Relaxed structures: BiTaO4

Films of BiTaO4 with (110) faces were cut to different thicknesses. Each has the bulk's composition, and bare surfaces. Indices refer to the conventional cell of the ordered crystal (I41/amd). The in-plane lattice was held at the bulk's, and all atoms relaxed.

The (110) surface of BiTaO4 (I41/amd), 5.3 Å film, relaxed in PBEsol (GPAW):
12
Lattice="6.2581 -0.0012 0 -2.6085 5.6886 0 0 0 17.6379" pbc="T T F"
O 4.976 1.309 6.571
O -1.327 4.378 6.571
Ta -1.304 2.844 7.537
Bi 3.129 -0.001 7.642
O 3.323 2.427 8.466
O 0.326 3.261 8.466
O 1.63 0.417 9.172
O 2.019 5.271 9.172
Bi 1.825 2.844 9.996
Ta 0 0 10.101
O -0.023 1.534 11.067
O 3.672 4.154 11.067

The (110) surface of BiTaO4 (I41/amd), 7.9 Å film, relaxed in PBEsol (GPAW):
18
Lattice="6.2581 -0.0012 0 -2.6085 5.6886 0 0 0 20.2728" pbc="T T F"
O 4.896 1.251 6.524
O -1.247 4.436 6.524
Ta -1.304 2.844 7.451
Bi 3.129 -0.001 7.612
O 3.407 2.452 8.472
O 0.243 3.235 8.472
O 1.515 0.429 9.157
O 2.134 5.258 9.157
Ta 0 0 10.136
Bi 1.825 2.844 10.136
O -0.241 1.556 11.116
O 3.891 4.131 11.116
O 2.84 1.569 11.801
O 0.81 4.119 11.801
Bi -1.304 2.844 12.661
Ta 3.129 -0.001 12.822
O 4.552 0.715 13.749
O -0.903 4.972 13.749

The (110) surface of BiTaO4 (I41/amd), 10.5 Å film, relaxed in PBEsol (GPAW):
24
Lattice="6.2581 -0.0012 0 -2.6085 5.6886 0 0 0 22.9077" pbc="T T F"
O 4.891 1.263 6.536
O -1.241 4.425 6.536
Ta -1.304 2.844 7.472
Bi 3.129 -0.001 7.61
O 3.392 2.501 8.484
O 0.258 3.187 8.484
O 1.567 0.453 9.143
O 2.083 5.235 9.143
Ta 0 0 10.081
Bi 1.825 2.844 10.094
O -0.179 1.5 11.115
O 3.828 4.187 11.115
O 2.95 1.5 11.793
O 0.699 4.188 11.793
Ta 3.129 -0.001 12.827
Bi -1.304 2.844 12.814
O 4.696 0.452 13.764
O -1.046 5.235 13.764
O 0.263 2.501 14.423
O 3.387 3.186 14.423
Bi 0 0 15.298
Ta 1.825 2.844 15.436
O 1.762 1.263 16.372
O 1.888 4.424 16.372
